Monoclinic HfTi2ZrN4 from first principles

HfTi2ZrN4 was modelled from HfTi2NbN4 (P2/m; itself made from TiN by substitution) by replacing Nb by Zr.

How was it computed?
GPAW relaxed the cell in PBE, with GPAW's PBE PAW data sets, plane waves to 850 eV, Gaussian smearing of 0.1 eV. A copy was also relaxed with the machine-learned potential PET-OMat-S.

Computing times, on virtual CPUs of a shared server
Method | k-points | One run
PBE (GPAW) | 7×12×7 | 5.7 min on 8 CPUs
PET-OMat-S | n/a | under 1 s on 1 CPU
One run is the wall time to compute the 8-atom cell from scratch, at fixed geometry with those k-points, plus any analysis of its bands, orbitals and charges, which differs between methods.

The density of states is a broadened average over interpolated bands, and can be 20% or more from the value at the Fermi level itself.

What does the calculation predict?
Method | Formation energy (eV/atom) | Volume per atom (Å³) | Bulk modulus (GPa) | Density of states at E_F (states/eV per atom)
PBE | −1.676 | 10.80 | n/a | 0.41
PET-OMat-S | −1.766 | 10.81 | 250 | n/a

It has no band gap in PBE, and the states at the Fermi level are mainly Ti d.

What is known of its stability?
At 0 K, PET-OMat-S finds no imaginary vibration in a supercell of 64 atoms.

Where are the atoms?
The crystal is monoclinic (P2/m). Its primitive cell in fractional coordinates:
a, b, c = 5.384, 3.137, 5.435 Å; α, β, γ = 90°, 109.68°, 90°
N 0.7392 0 0.2491
N 0.2608 0 0.7509
N 0.2628 0.5 0.2571
N 0.7372 0.5 0.7429
Ti 0.5 0 0.5
Ti 0.5 0.5 0
Zr 0 0 0
Hf 0 0.5 0.5